Relaxed structures: SiS2

Films of SiS2 with (110) faces were cut to different thicknesses. Each has the bulk's composition, and bare surfaces. The in-plane lattice was held at the bulk's, and all atoms relaxed.

The (110) surface of SiS2 (I-42d), 14.0 Å film, relaxed in PBE (Quantum ESPRESSO):
21
Lattice="5.912 0.0065 0 -0.5174 5.8893 0 0 0 25.2499" pbc="T T F"
S 0.367 4.615 5.699
S 3.617 2.382 6.789
Si 5.556 3.293 6.932
S 0.618 2.26 8.521
Si 2.66 2.952 8.628
S 3.09 5.062 8.746
S 3.401 2.118 10.478
Si 2.955 0.018 10.621
S 0.383 5.269 10.774
S 3.337 5.266 12.47
Si 5.906 0.012 12.625
S 0.445 2.105 12.78
S 0.18 5.047 14.476
Si 5.638 2.951 14.628
S 3.587 2.321 14.772
S 0.627 2.369 16.503
Si 2.69 2.985 16.622
S 3.198 5.08 16.729
Si 2.607 0.07 18.318
S 3.343 2.082 18.461
S 0.831 5.121 19.55
